Relaxed structures: TaTi2Sn2Se10

Sheets with different numbers of (001) layers were taken from layered TaTi2Sn2Se10, stacked as in the bulk. Indices refer to the conventional cell of the ordered crystal (C2/m). Each sheet stands free in vacuum, and its atoms and in-plane lattice relaxed.

TaTi2Sn2Se10 (C2/m), relaxed in rVV10:
{"group": "C2/m", "cell": {"a": 6.45, "b": 19.23, "c": 5.995, "beta": 90.05}, "sites": [["Se", "4i", 0.1723, 0.5, 0.2608], ["Se", "8j", 0.1512, 0.3112, 0.2643], ["Se", "8j", 0.1735, 0.0933, 0.2555], ["Sn", "4g", 0, 0.2038, 0], ["Ta", "2a", 0, 0, 0], ["Ti", "4g", 0, 0.4083, 0]]}

TaTi2Sn2Se10 (C2/m), relaxed in r2SCAN+D3(BJ)-ATM:
{"group": "C2/m", "cell": {"a": 6.346, "b": 18.74, "c": 6.136, "beta": 90.07}, "sites": [["Se", "4i", 0.1714, 0.5, 0.7482], ["Se", "8j", 0.1553, 0.3089, 0.7486], ["Se", "8j", 0.1716, 0.0949, 0.7532], ["Sn", "4g", 0, 0.2032, 0], ["Ta", "2a", 0, 0, 0], ["Ti", "4g", 0, 0.4077, 0]]}

A sheet of TaTi2Sn2Se10 (C2/m), 1 layer, relaxed in r2SCAN+D3(BJ):
15
Lattice="6.3488 0 0 -3.1744 9.3356 0 0 0 16.1691" pbc="T T F"
Se 4.267 0 6.539
Se 4.156 3.571 6.536
Se 0.981 5.765 6.536
Se 1.09 1.776 6.565
Se -2.084 7.559 6.565
Ta 0 0 8.085
Ti 3.174 1.73 8.085
Sn 0 3.794 8.085
Sn 3.174 5.542 8.085
Ti 0 7.606 8.085
Se 2.082 0 9.63
Se 5.258 1.776 9.604
Se 2.193 3.571 9.633
Se -0.981 5.765 9.633
Se 2.084 7.559 9.604

A sheet of TaTi2Sn2Se10 (C2/m), 1 layer, relaxed in rVV10:
15
Lattice="6.4372 0 0 -3.2186 9.5025 0 0 0 16.1691" pbc="T T F"
Se 4.327 0 6.513
Se 1.114 1.785 6.536
Se 4.183 3.594 6.494
Se 0.964 5.908 6.494
Se -2.105 7.718 6.536
Ta 0 0 8.085
Ti 3.219 1.755 8.085
Sn 0 3.869 8.085
Sn 3.219 5.633 8.085
Ti 0 7.747 8.085
Se 5.323 1.785 9.633
Se 2.105 7.718 9.633
Se 2.11 0 9.656
Se 2.254 3.594 9.675
Se -0.964 5.908 9.675

A sheet of TaTi2Sn2Se10 (C2/m), 1 layer, relaxed in r2SCAN+D3(BJ)-ATM:
15
Lattice="6.3514 0 0 -3.1757 9.3389 0 0 0 16.1691" pbc="T T F"
Se 4.269 0 6.54
Se 4.157 3.572 6.537
Se 0.982 5.767 6.537
Se 1.091 1.777 6.566
Se -2.085 7.562 6.566
Ta 0 0 8.085
Ti 3.176 1.73 8.085
Sn 0 3.795 8.085
Sn 3.176 5.544 8.085
Ti 0 7.608 8.085
Se 2.083 0 9.629
Se 5.26 1.777 9.603
Se 2.194 3.572 9.632
Se -0.982 5.767 9.632
Se 2.085 7.562 9.603

A sheet of TaTi2Sn2Se10 (C2/m), 2 layers, relaxed in r2SCAN+D3(BJ):
30
Lattice="6.3505 0 0 -3.1752 9.3395 0 0 0 22.164" pbc="T T F"
Se 4.288 0 6.505
Se 1.098 1.726 6.498
Se 4.176 3.549 6.452
Se 1.001 5.791 6.452
Se -2.077 7.614 6.498
Sn 0.054 3.792 7.94
Sn 3.229 5.547 7.94
Ti 3.089 1.731 8.014
Ti -0.086 7.609 8.014
Ta 6.224 0 8.157
Se 2.214 3.592 9.544
Se -0.962 5.748 9.544
Se 2.093 0 9.585
Se 5.271 1.823 9.552
Se 2.096 7.517 9.552
Se 4.269 0 12.579
Se 1.091 1.823 12.612
Se 4.149 3.592 12.62
Se 0.974 5.748 12.62
Se -2.084 7.517 12.612
Ta 0.138 0 14.007
Ti 3.274 1.731 14.15
Ti 0.098 7.609 14.15
Sn -0.042 3.792 14.224
Sn 3.133 5.547 14.224
Se 2.074 0 15.659
Se 5.264 1.726 15.666
Se 2.186 3.549 15.711
Se -0.989 5.791 15.711
Se 2.089 7.614 15.666

A sheet of TaTi2Sn2Se10 (C2/m), 2 layers, relaxed in rVV10:
30
Lattice="6.453 0 0 -3.2265 9.523 0 0 0 22.164" pbc="T T F"
Se 4.232 3.574 6.42
Se 1.006 5.949 6.42
Se 4.373 0 6.488
Se 1.133 1.717 6.461
Se -2.093 7.806 6.461
Sn 0.081 3.87 7.925
Sn 3.307 5.653 7.925
Ti 3.099 1.761 8.006
Ti -0.128 7.762 8.006
Ta 6.284 0 8.2
Se 2.135 0 9.613
Se 5.355 1.845 9.592
Se 2.289 3.624 9.593
Se -0.938 5.899 9.593
Se 2.129 7.678 9.592
Se 4.33 0 12.551
Se 1.11 1.845 12.572
Se 4.177 3.624 12.571
Se 0.95 5.899 12.571
Se -2.116 7.678 12.572
Ta 0.181 0 13.964
Ti 3.367 1.761 14.158
Sn -0.068 3.87 14.239
Sn 3.158 5.653 14.239
Ti 0.14 7.762 14.158
Se 2.092 0 15.676
Se 5.332 1.717 15.703
Se 2.233 3.574 15.744
Se -0.994 5.949 15.744
Se 2.105 7.806 15.703

A sheet of TaTi2Sn2Se10 (C2/m), 2 layers, relaxed in r2SCAN+D3(BJ)-ATM:
30
Lattice="6.3564 0 0 -3.1782 9.3471 0 0 0 22.164" pbc="T T F"
Se 4.18 3.551 6.435
Se 1.002 5.796 6.435
Se 4.293 0 6.488
Se 1.098 1.726 6.481
Se -2.08 7.621 6.481
Sn 0.054 3.796 7.921
Sn 3.233 5.551 7.921
Ti 3.09 1.732 7.995
Ti -0.088 7.615 7.995
Ta 6.229 0 8.143
Se 5.277 1.824 9.533
Se 2.216 3.594 9.524
Se -0.962 5.753 9.524
Se 2.098 7.523 9.533
Se 2.096 0 9.567
Se 4.273 0 12.597
Se 1.092 1.824 12.63
Se 4.153 3.594 12.639
Se 0.974 5.753 12.639
Se -2.086 7.523 12.63
Ta 0.14 0 14.021
Ti 3.278 1.732 14.169
Sn -0.042 3.796 14.243
Sn 3.136 5.551 14.243
Ti 0.1 7.615 14.169
Se 2.075 0 15.676
Se 5.27 1.726 15.683
Se 2.188 3.551 15.729
Se -0.99 5.796 15.729
Se 2.092 7.621 15.683
